Relaxed structures: Rb3Au3Sb2

In Rb3Au3Sb2, every Rb atom was replaced by Na or K. Each began in the structure of Rb3Au3Sb2, and the atoms and the lattice relaxed within its symmetry.

Rb3Au3Sb2 (R-3m), relaxed in PBE (Quantum ESPRESSO):
{"group": "R-3m", "cell": {"a": 6.636, "c": 22.01}, "sites": [["Au", "9e", 0, 0.5, 0], ["Rb", "3b", 0, 0, 0.5], ["Rb", "6c", 0, 0, 0.0816], ["Sb", "6c", 0, 0, 0.2476]]}

Na3Au3Sb2 (R-3m), relaxed in PBE (Quantum ESPRESSO):
{"group": "R-3m", "cell": {"a": 5.815, "c": 21.093}, "sites": [["Au", "9e", 0, 0.5, 0], ["Na", "3b", 0, 0, 0.5], ["Na", "6c", 0, 0, 0.078], ["Sb", "6c", 0, 0, 0.2305]]}

K3Au3Sb2 (R-3m), relaxed in PBE (Quantum ESPRESSO):
{"group": "R-3m", "cell": {"a": 6.319, "c": 21.779}, "sites": [["Au", "9e", 0, 0.5, 0], ["K", "3b", 0, 0, 0.5], ["K", "6c", 0, 0, 0.0805], ["Sb", "6c", 0, 0, 0.2417]]}

K3Au3Sb2 (R-3m), held on the lattice of Rb3Au3Sb2, relaxed in PBE (Quantum ESPRESSO):
{"group": "R-3m", "cell": {"a": 6.635, "c": 22.01}, "sites": [["Au", "9e", 0, 0.5, 0], ["K", "3b", 0, 0, 0.5], ["K", "6c", 0, 0, 0.0813], ["Sb", "6c", 0, 0, 0.2469]]}
